Tetragonal CsInZr2O6 from first principles

CsInZr2O6 was derived from KYHf2O6 (P4/mmm; itself made from SrTiO3 by substitution) by replacing K by Cs, then replacing Y by In, then replacing Hf by Zr.

Method
PBE: plane-wave DFT (VASP), gave the structure
HSE06@PBE: hybrid DFT (GPAW), at the PBE geometry
SevenNet-l3i5: machine-learned potential, relaxed for itself
r2SCAN: meta-GGA DFT (VASP), at the PBE geometry

Computing times, on virtual CPUs of a shared server
Method | k-points | One run
PBE (VASP) | 7×7×4 | not given
r2SCAN (VASP) | 7×7×4 | not given
HSE06@PBE (GPAW) | 4×4×2 | 3.1 min on 4 CPUs
SevenNet-l3i5 | n/a | under 1 s on 1 CPU
One run is the wall time to compute the 10-atom cell from scratch, at fixed geometry with those k-points, plus any analysis of its bands, orbitals and charges, which differs between methods.

A machine-learned potential finds that this structure, once disturbed, distorts and gains at least 171 meV per atom.

Properties
Band gap (eV): PBE gives 0.15, HSE06@PBE gives 1.22, r2SCAN gives 0.46
Formation energy (eV/atom): PBE gives −2.348, SevenNet-l3i5 gives −2.270
Volume per atom (Å³): PBE gives 14.64, SevenNet-l3i5 gives 14.89

Stability
At 0 K, SevenNet-l3i5 finds it unstable, with imaginary vibration at the zone centre (down to 184i cm⁻¹).

Structure
The crystal is tetragonal (P4/mmm). Its primitive cell in JSON:
{"lattice_angstrom": [[4.2152, 0.0, 0.0], [0.0, 4.2152, 0.0], [0.0, 0.0, 8.2382]], "species": ["O", "O", "O", "O", "O", "O", "Cs", "In", "Zr", "Zr"], "fractional": [[0.0, 0.5, 0.2048], [0.5, 0.0, 0.2048], [0.5, 0.5, 0.0], [0.0, 0.5, 0.7952], [0.5, 0.0, 0.7952], [0.5, 0.5, 0.5], [0.0, 0.0, 0.5], [0.0, 0.0, 0.0], [0.5, 0.5, 0.2411], [0.5, 0.5, 0.7589]]}

Zr has 6 O at 1.99 to 2.13 Å.